Crystal record: SrNi2In3 (P6/mmm)

This crystal was modelled from SrNi2Zn3 (P6/mmm) by replacing Zn by In.

Structure relaxed by r2SCAN in our DFT code. Relaxed separately: PBEsol (our DFT code).

Computing times, on virtual CPUs of a shared AMD EPYC server
Method | k-points | One run
r2SCAN (our DFT code) | 8×8×10 | 48 s on 1 CPU
PBEsol (our DFT code) | 8×8×10 | 33 s on 1 CPU
MS0 (VASP) | 8×8×10 | not given
LAK (VASP) | 8×8×10 | not given
HSE06 (our DFT code) | 7×7×8 | 64 s on 6 CPUs
HISS (our DFT code) | 7×7×8 | 53 s on 6 CPUs
PBEsol+DMFT (w2dynamics) | 12×8×8 | not given
One run is the wall time to compute the 6-atom cell from scratch, at fixed geometry with those k-points, plus any analysis of its bands, orbitals and charges, which differs between methods. DMFT's k-points and times are for primitive cells, which can have fewer atoms, and one run covers its bands and all the iterations of its loop.

A machine-learned potential finds that this structure, once disturbed, distorts and gains at least 10 meV per atom. The properties listed below are for a state with no moment on Ni. The plasma energy is the unscreened one, from the bands' slopes on the Fermi surface, which was sampled on a fine grid of its own, and not on the k-mesh. It is not the plasmon's energy, which is shifted by transitions between bands. Among metals that have been measured, Drude fits to optical data mostly come within 10% of such values for simple and noble metals. They are up to about 40% lower for transition metals and their compounds, and lower still for strongly correlated ones. The mean over directions is a root mean square. The product ρλ of resistivity and mean free path follows from the Fermi surface alone, which was sampled on a fine grid of its own, and not on the k-mesh. It assumes one mean free path λ for all electrons, and gives neither ρ nor λ by itself. The smaller it is, the less resistivity a thin film's or wire's surfaces add. As a guide to real films it is rough: among metals that have been measured, fits to resistivity against thickness match it for some, and are larger for most, at times tenfold. The mean over directions is a harmonic one.

Method | Formation energy (eV/atom) | Volume per atom (Å³) | Drude plasma energy (mean over directions), in eV | Resistivity times mean free path, ρλ (mean over directions), in 10⁻¹⁶ Ω m²
r2SCAN | −0.257 | 21.05 | 5.24 | 11.3
PBEsol | −0.233 | 20.58 | 5.22 | 11.0

It has no band gap in r2SCAN. It has none in HSE06 or HISS either. Local-orbital BLYP in the program SIESTA disagrees on the volume per atom, giving 23.07 Å³. Dynamical mean-field theory (PBEsol+DMFT in w2dynamics; U = 8.5 eV and J = 0.93 eV on Ni d) describes the paramagnet at 600 K. Such results depend on U and J. The paramagnet is a Fermi liquid. It has a mass enhancement of 1.2 and no large unscreened d moment.

At 0 K, PBEsol finds no imaginary vibration at the zone centre, though the machine-learned potential PET-OMat-S finds it unstable, with imaginary vibration in a supercell of 48 atoms (down to 44i cm⁻¹).

The crystal is hexagonal (P6/mmm). Its primitive cell in POSCAR format:
SrNi2In3
1.0
6.0563 0 0
-3.0282 5.2449 0
0 0 3.9757
Ni In Sr
2 3 1
Direct
0.3333 0.6667 0
0.6667 0.3333 0
0.5 0 0.5
0.5 0.5 0.5
0 0.5 0.5
0 0 0